Orthorhombic Mo3SnS8 from first principles

The starting structure is that of MoS2 (P6_3/mmc), with 1/4 of the Mo replaced by Sn in one ordered arrangement.

How was it computed?
The geometry is from PBE+D3(BJ) (420 eV cutoff) under symmetry constraints.

Computing times, on virtual CPUs of a shared Intel Xeon (Granite Rapids) server
Method | k-points | One run
PBE+D3(BJ) | 9×9×9 | 4.5 min on 2 CPUs
One run is the wall time to compute the 12-atom cell from scratch, at fixed geometry with those k-points, plus any analysis of its bands, orbitals and charges, which differs between methods.

A machine-learned potential finds that this structure, once disturbed, distorts and gains at least 10 meV per atom. The density of states is a broadened average over interpolated bands, and can be 20% or more from the value at the Fermi level itself. The formation energy's elemental references include the S8 molecule. The k-mesh alone can make changes of about 3% in the density of states, so its trend here is hardly resolved.

Where are the atoms?
data_Mo3SnS8
_symmetry_space_group_name_H-M 'Imm2'
_symmetry_Int_Tables_number 44
_cell_length_a 3.227
_cell_length_b 23.829
_cell_length_c 5.797
_cell_angle_alpha 90
_cell_angle_beta 90
_cell_angle_gamma 90
loop_
_atom_site_label
_atom_site_fract_x
_atom_site_fract_y
_atom_site_fract_z
S1 0 0.0665 0.6897
S2 0 0.3137 0.3337
S3 0 0.186 0.3343
S4 0 0.433 0.6414
Mo1 0 0.2502 0.6656
Mo2 0 0.5 0.3308
Sn1 0 0 0.3399

What does the calculation predict?
Method | Formation energy (eV/atom) | Volume per atom (Å³) | Density of states within 0.4 eV of E_F (states/eV per atom)
PBE+D3(BJ) | −0.675 | 18.57 | 0.22

It has no band gap in PBE+D3(BJ), and the states at the Fermi level are mainly Mo d and S p.